Relaxed structures: Fe3Ge

In Fe3Ge, a fraction x of the Fe atoms was replaced by Co. Every composition used one cell of 8 atoms with 6 of these sites, and the atoms and the lattice relaxed.

FeCo2Ge (P4/mmm), spin-polarized, relaxed in AM05 (VASP):
{"group": "P4/mmm", "cell": {"a": 3.925, "c": 2.93}, "sites": [["Co", "2e", 0, 0.5, 0.5], ["Fe", "1c", 0.5, 0.5, 0], ["Ge", "1a", 0, 0, 0]]}

FeCo2Ge (P4/mmm), spin-polarized, relaxed in r2SCAN (our DFT code):
{"group": "P4/mmm", "cell": {"a": 4.004, "c": 2.909}, "sites": [["Co", "2e", 0, 0.5, 0.5], ["Fe", "1c", 0.5, 0.5, 0], ["Ge", "1a", 0, 0, 0]]}

FeCo2Ge (P4/mmm), spin-polarized, relaxed in HSE06 (our DFT code):
{"group": "P4/mmm", "cell": {"a": 4.023, "c": 2.918}, "sites": [["Co", "2e", 0, 0.5, 0.5], ["Fe", "1c", 0.5, 0.5, 0], ["Ge", "1a", 0, 0, 0]]}

Co3Ge (Pm-3m), spin-polarized, relaxed in PBEsol (our DFT code):
{"group": "Pm-3m", "cell": {"a": 3.502}, "sites": [["Co", "3c", 0, 0.5, 0.5], ["Ge", "1a", 0, 0, 0]]}
